Computed properties of Au3ZnSn3 (R-3)

The starting structure is a calculated one from the Alexandria database (agm005979535).

How was it computed?
Our DFT code relaxed the cell in r2SCAN, with our DFT code's soft PAW datasets, plane waves to 500 eV, Gaussian smearing of 0.1 eV. A copy was also relaxed with PBEsol (our DFT code) and the machine-learned potential PET-OMAD-S.

Computing times, on virtual CPUs of a shared AMD EPYC server
Method | k-points | One run
r2SCAN (our DFT code) | 5×5×5 | 1.9 min on 1 CPU
r2SCAN (VASP) | 5×5×5 | not given
PBEsol (our DFT code) | 5×5×5 | 60 s on 1 CPU
OFR2 (VASP) | 5×5×5 | not given
r2SCAN+SOC (our DFT code) | 5×5×5 | 80 s on 4 CPUs
HSE06 (our DFT code) | 5×5×5 | 61 s on 12 CPUs
sX-LDA (VASP) | 6×6×6 | not given
PET-OMAD-S | n/a | under 1 s on 1 CPU
One run is the wall time to compute the 14-atom cell from scratch, at fixed geometry with those k-points, plus any analysis of its bands, orbitals and charges, which differs between methods. sX-LDA (VASP) takes its exact exchange from every second k-point along each axis.

The density of states is a broadened average over interpolated bands, and can be 20% or more from the value at the Fermi level itself.

Where are the atoms?
The crystal is trigonal (R-3). Its primitive cell in extended XYZ format, in Å:
14
Lattice="3.9765 2.2958 5.8575 -3.9765 2.2958 5.8575 0 -4.5916 5.8575" pbc="T T T"
Zn 0 0 2.819
Zn 0 0 14.754
Sn -1.033 1.996 10.552
Sn 1.033 -1.996 7.021
Sn -1.212 -1.892 10.552
Sn 1.212 1.892 7.021
Sn 2.245 -0.103 10.552
Sn -2.245 0.103 7.021
Au -1.405 2.676 7.581
Au 1.405 -2.676 9.992
Au -1.615 -2.555 7.581
Au 1.615 2.555 9.992
Au 3.021 -0.121 7.581
Au -3.021 0.121 9.992

What does the calculation predict?
Formation energy (eV/atom): r2SCAN gives −0.042, PBEsol gives −0.104, PET-OMAD-S gives −0.107
Volume per atom (Å³): r2SCAN gives 22.92, PBEsol gives 22.29, PET-OMAD-S gives 22.11
Bulk modulus (GPa): PBEsol gives 62, PET-OMAD-S gives 56
Density of states within 0.4 eV of E_F (states/eV per atom): r2SCAN gives 0.36, PBEsol gives 0.39

It has no band gap in r2SCAN. It has none in HSE06 or sX-LDA either.

What is known of its stability?
At 0 K, PBEsol finds no imaginary vibration at the zone centre, though PET-OMAD-S finds a vibration that is very soft or unstable.